Relaxed structures: LaYPdCu

Films of LaYPdCu with (110) faces were cut to different thicknesses. Each has the bulk's composition, and bare surfaces. The in-plane lattice was held at the bulk's, and all atoms relaxed.

LaYPdCu (F-43m), relaxed in PBEsol:
{"group": "F-43m", "cell": {"a": 7.067}, "sites": [["Cu", "4d", 0.25, 0.25, 0.75], ["La", "4a", 0, 0, 0], ["Pd", "4c", 0.25, 0.25, 0.25], ["Y", "4b", 0, 0, 0.5]]}

The (110) surface of LaYPdCu (F-43m), 5.0 Å film, relaxed in r2SCAN:
8
Lattice="7.1592 0 0 0 5.0623 0 0 0 15.4988" pbc="T T F"
La 3.588 2.531 6.246
Y 7.146 2.531 6.575
Cu 1.592 0 6.9
Pd 5.572 0 6.986
Pd 1.992 2.531 8.513
Cu 5.171 2.531 8.599
Y 3.566 0 8.924
La 0.009 0 9.253

The (110) surface of LaYPdCu (F-43m), 5.0 Å film, relaxed in PBEsol:
8
Lattice="7.0674 0 0 0 4.9974 0 0 0 15.4988" pbc="T T F"
La 3.547 2.499 6.256
Y 7.055 2.499 6.569
Cu 1.574 0 6.913
Pd 5.493 0 6.986
Pd 1.959 2.499 8.513
Cu 5.108 2.499 8.586
Y 3.521 0 8.929
La 0.013 0 9.243

The (110) surface of LaYPdCu (F-43m), 7.5 Å film, relaxed in r2SCAN:
12
Lattice="7.1592 0 0 0 5.0623 0 0 0 17.9976" pbc="T T F"
La 3.579 2.531 6.347
Y 7.149 2.531 6.576
Cu 1.712 0 6.665
Pd 5.447 0 6.776
La 0.021 0 8.999
Y 3.581 0 8.999
Pd 2.024 2.531 8.999
Cu 5.132 2.531 8.999
Pd 5.447 0 11.222
Cu 1.712 0 11.332
Y 7.149 2.531 11.421
La 3.579 2.531 11.65

The (110) surface of LaYPdCu (F-43m), 7.5 Å film, relaxed in PBEsol:
12
Lattice="7.0674 0 0 0 4.9974 0 0 0 17.9976" pbc="T T F"
La 3.538 2.499 6.373
Y 7.06 2.499 6.604
Cu 1.703 0 6.696
Pd 5.365 0 6.794
La 0.021 0 8.999
Y 3.53 0 8.999
Pd 1.99 2.499 8.999
Cu 5.066 2.499 8.999
Pd 5.365 0 11.204
Cu 1.703 0 11.301
Y 7.06 2.499 11.394
La 3.538 2.499 11.625

The (110) surface of LaYPdCu (F-43m), 10.0 Å film, relaxed in r2SCAN:
16
Lattice="7.1592 0 0 0 5.0623 0 0 0 20.4964" pbc="T T F"
La 3.601 2.531 6.124
Y 0.012 2.531 6.549
Cu 1.628 0 6.71
Pd 5.528 0 6.808
Pd 2.019 2.531 8.577
Cu 5.128 2.531 8.579
Y 3.562 0 8.84
La -0.001 0 9.154
La 3.579 2.531 11.342
Y 7.142 2.531 11.657
Cu 1.549 0 11.917
Pd 5.599 0 11.919
Pd 1.948 2.531 13.688
Cu 5.208 2.531 13.787
Y 3.591 0 13.948
La 0.022 0 14.372

The (110) surface of LaYPdCu (F-43m), 10.0 Å film, relaxed in PBEsol:
16
Lattice="7.0674 0 0 0 4.9974 0 0 0 20.4964" pbc="T T F"
La 3.554 2.499 6.175
Y 0.01 2.499 6.574
Cu 1.625 0 6.77
Pd 5.439 0 6.851
Pd 1.974 2.499 8.603
Cu 5.077 2.499 8.606
Y 3.52 0 8.895
La 0.003 0 9.167
La 3.536 2.499 11.329
Y 7.054 2.499 11.602
Cu 1.544 0 11.89
Pd 5.508 0 11.894
Pd 1.906 2.499 13.646
Cu 5.158 2.499 13.727
Y 3.543 0 13.922
La 0.02 0 14.321
